Relaxed structures: Ba2CuO2Cl

In Ba2CuO2Cl, one Cu atom in 4 was replaced by Zn, Pd or Cd. All runs used one cell of 24 atoms, in which the atoms and the lattice relaxed.

Zn substituting for Cu in Ba2CuO2Cl (R-3m), 1 in 4, spin-polarized, relaxed in PBEsol (VASP):
{"group": "R-3m", "cell": {"a": 8.485, "c": 28.171}, "sites": [["Ba", "6c", 0, 0, 0.254], ["Ba", "18h", 0.0042, 0.5021, 0.7441], ["Cl", "3a", 0, 0, 0], ["Cl", "9e", 0, 0.5, 0], ["Cu", "9d", 0, 0.5, 0.5], ["O", "6c", 0, 0, 0.4355], ["O", "18h", 0.0022, 0.5011, 0.5639], ["Zn", "3b", 0, 0, 0.5]]}

Pd substituting for Cu in Ba2CuO2Cl (R-3m), 1 in 4, spin-polarized, relaxed in PBEsol (VASP):
{"group": "R-3m", "cell": {"a": 8.5, "c": 28.006}, "sites": [["Ba", "6c", 0, 0, 0.2446], ["Ba", "18h", 0.0019, 0.501, 0.2448], ["Cl", "3b", 0, 0, 0.5], ["Cl", "9d", 0, 0.5, 0.5], ["Cu", "9e", 0, 0.5, 0], ["O", "6c", 0, 0, 0.069], ["O", "18h", 0.0004, 0.5002, 0.9361], ["Pd", "3a", 0, 0, 0]]}

Cd substituting for Cu in Ba2CuO2Cl (R-3m), 1 in 4, spin-polarized, relaxed in PBEsol (VASP):
{"group": "R-3m", "cell": {"a": 8.433, "c": 28.845}, "sites": [["Ba", "6c", 0, 0, 0.254], ["Ba", "18h", 0.0051, 0.5026, 0.7424], ["Cd", "3b", 0, 0, 0.5], ["Cl", "3a", 0, 0, 0], ["Cl", "9e", 0, 0.5, 0], ["Cu", "9d", 0, 0.5, 0.5], ["O", "6c", 0, 0, 0.4265], ["O", "18h", 0.001, 0.5005, 0.5625]]}
